Relaxed structures: IrB

In IrB, every Ir atom was replaced by Li, Ru or Pt. Each began in the structure of IrB, and the atoms and the lattice relaxed within its symmetry.

IrB (P63/mmc), relaxed in SOGGA (VASP):
{"group": "P6_3/mmc", "cell": {"a": 3.483, "c": 3.904}, "sites": [["B", "2a", 0, 0, 0], ["Ir", "2c", "1/3", "2/3", 0.25]]}

IrB (P63/mmc), relaxed in PBEsol+SOC (our DFT code):
{"group": "P6_3/mmc", "cell": {"a": 3.485, "c": 3.918}, "sites": [["B", "2a", 0, 0, 0], ["Ir", "2c", "1/3", "2/3", 0.25]]}

IrB (P63/mmc), relaxed in r2SCAN+SOC (our DFT code):
{"group": "P6_3/mmc", "cell": {"a": 3.481, "c": 3.972}, "sites": [["B", "2a", 0, 0, 0], ["Ir", "2c", "1/3", "2/3", 0.25]]}

IrB (P63/mmc), relaxed in HSEsol (our DFT code):
{"group": "P6_3/mmc", "cell": {"a": 3.45, "c": 3.934}, "sites": [["B", "2a", 0, 0, 0], ["Ir", "2c", "1/3", "2/3", 0.25]]}

IrB (P63/mmc), relaxed in rev-vdW-DF2 (CP2K):
{"group": "P6_3/mmc", "cell": {"a": 3.49, "c": 3.973}, "sites": [["B", "2a", 0, 0, 0], ["Ir", "2c", "1/3", "2/3", 0.25]]}

LiB (P63/mmc), relaxed in r2SCAN (our DFT code):
{"group": "P6_3/mmc", "cell": {"a": 4.003, "c": 3.107}, "sites": [["B", "2a", 0, 0, 0], ["Li", "2c", "1/3", "2/3", 0.25]]}

LiB (P63/mmc), relaxed in SOGGA (VASP):
{"group": "P6_3/mmc", "cell": {"a": 3.953, "c": 3.118}, "sites": [["B", "2a", 0, 0, 0], ["Li", "2c", "1/3", "2/3", 0.25]]}

LiB (P63/mmc), relaxed in PBEsol+SOC (our DFT code):
{"group": "P6_3/mmc", "cell": {"a": 3.967, "c": 3.114}, "sites": [["B", "2a", 0, 0, 0], ["Li", "2c", "1/3", "2/3", 0.25]]}

LiB (P63/mmc), relaxed in r2SCAN+SOC (our DFT code):
{"group": "P6_3/mmc", "cell": {"a": 4.003, "c": 3.106}, "sites": [["B", "2a", 0, 0, 0], ["Li", "2c", "1/3", "2/3", 0.25]]}

LiB (P63/mmc), relaxed in HSE06 (our DFT code):
{"group": "P6_3/mmc", "cell": {"a": 3.993, "c": 3.103}, "sites": [["B", "2a", 0, 0, 0], ["Li", "2c", "1/3", "2/3", 0.25]]}

LiB (P63/mmc), relaxed in HSEsol (our DFT code):
{"group": "P6_3/mmc", "cell": {"a": 3.975, "c": 3.099}, "sites": [["B", "2a", 0, 0, 0], ["Li", "2c", "1/3", "2/3", 0.25]]}

RuB (P63/mmc), unstable to distortion according to a learned potential, relaxed in SOGGA (VASP):
{"group": "P6_3/mmc", "cell": {"a": 3.38, "c": 3.992}, "sites": [["B", "2a", 0, 0, 0], ["Ru", "2c", "1/3", "2/3", 0.25]]}

RuB (P63/mmc), unstable to distortion according to a learned potential, relaxed in PBEsol+SOC (our DFT code):
{"group": "P6_3/mmc", "cell": {"a": 3.382, "c": 4.016}, "sites": [["B", "2a", 0, 0, 0], ["Ru", "2c", "1/3", "2/3", 0.25]]}

RuB (P63/mmc), unstable to distortion according to a learned potential, relaxed in r2SCAN+SOC (our DFT code):
{"group": "P6_3/mmc", "cell": {"a": 3.385, "c": 4.065}, "sites": [["B", "2a", 0, 0, 0], ["Ru", "2c", "1/3", "2/3", 0.25]]}

RuB (P63/mmc), unstable to distortion according to a learned potential, relaxed in HSE06 (our DFT code):
{"group": "P6_3/mmc", "cell": {"a": 3.376, "c": 4.014}, "sites": [["B", "2a", 0, 0, 0], ["Ru", "2c", "1/3", "2/3", 0.25]]}

RuB (P63/mmc), unstable to distortion according to a learned potential, relaxed in HSEsol (our DFT code):
{"group": "P6_3/mmc", "cell": {"a": 3.363, "c": 3.983}, "sites": [["B", "2a", 0, 0, 0], ["Ru", "2c", "1/3", "2/3", 0.25]]}

PtB (P63/mmc), relaxed in r2SCAN (our DFT code):
{"group": "P6_3/mmc", "cell": {"a": 3.714, "c": 3.683}, "sites": [["B", "2a", 0, 0, 0], ["Pt", "2c", "1/3", "2/3", 0.25]]}

PtB (P63/mmc), relaxed in SOGGA (VASP):
{"group": "P6_3/mmc", "cell": {"a": 3.671, "c": 3.681}, "sites": [["B", "2a", 0, 0, 0], ["Pt", "2c", "1/3", "2/3", 0.25]]}

PtB (P63/mmc), relaxed in PBEsol+SOC (our DFT code):
{"group": "P6_3/mmc", "cell": {"a": 3.689, "c": 3.678}, "sites": [["B", "2a", 0, 0, 0], ["Pt", "2c", "1/3", "2/3", 0.25]]}

PtB (P63/mmc), relaxed in r2SCAN+SOC (our DFT code):
{"group": "P6_3/mmc", "cell": {"a": 3.707, "c": 3.693}, "sites": [["B", "2a", 0, 0, 0], ["Pt", "2c", "1/3", "2/3", 0.25]]}

PtB (P63/mmc), relaxed in HSE06 (our DFT code):
{"group": "P6_3/mmc", "cell": {"a": 3.745, "c": 3.585}, "sites": [["B", "2a", 0, 0, 0], ["Pt", "2c", "1/3", "2/3", 0.25]]}

PtB (P63/mmc), relaxed in HSEsol (our DFT code):
{"group": "P6_3/mmc", "cell": {"a": 3.715, "c": 3.582}, "sites": [["B", "2a", 0, 0, 0], ["Pt", "2c", "1/3", "2/3", 0.25]]}

PtB (P63/mmc), relaxed in rev-vdW-DF2 (CP2K):
{"group": "P6_3/mmc", "cell": {"a": 3.787, "c": 3.579}, "sites": [["B", "2a", 0, 0, 0], ["Pt", "2c", "1/3", "2/3", 0.25]]}

LiB (P63/mmc), held on the lattice of IrB, relaxed in r2SCAN (our DFT code):
{"group": "P6_3/mmc", "cell": {"a": 3.473, "c": 3.992}, "sites": [["B", "2a", 0, 0, 0], ["Li", "2c", "1/3", "2/3", 0.25]]}

LiB (P63/mmc), held on the lattice of IrB, relaxed in PBEsol (VASP):
{"group": "P6_3/mmc", "cell": {"a": 3.483, "c": 3.939}, "sites": [["B", "2a", 0, 0, 0], ["Li", "2c", "1/3", "2/3", 0.25]]}

LiB (P63/mmc), held on the lattice of IrB, relaxed in SOGGA (VASP):
{"group": "P6_3/mmc", "cell": {"a": 3.483, "c": 3.904}, "sites": [["B", "2a", 0, 0, 0], ["Li", "2c", "1/3", "2/3", 0.25]]}

LiB (P63/mmc), held on the lattice of IrB, relaxed in PBEsol+SOC (our DFT code):
{"group": "P6_3/mmc", "cell": {"a": 3.485, "c": 3.918}, "sites": [["B", "2a", 0, 0, 0], ["Li", "2c", "1/3", "2/3", 0.25]]}

LiB (P63/mmc), held on the lattice of IrB, relaxed in r2SCAN+SOC (our DFT code):
{"group": "P6_3/mmc", "cell": {"a": 3.481, "c": 3.972}, "sites": [["B", "2a", 0, 0, 0], ["Li", "2c", "1/3", "2/3", 0.25]]}

LiB (P63/mmc), held on the lattice of IrB, relaxed in HSE06 (our DFT code):
{"group": "P6_3/mmc", "cell": {"a": 3.455, "c": 3.982}, "sites": [["B", "2a", 0, 0, 0], ["Li", "2c", "1/3", "2/3", 0.25]]}

LiB (P63/mmc), held on the lattice of IrB, relaxed in HSEsol (our DFT code):
{"group": "P6_3/mmc", "cell": {"a": 3.45, "c": 3.934}, "sites": [["B", "2a", 0, 0, 0], ["Li", "2c", "1/3", "2/3", 0.25]]}
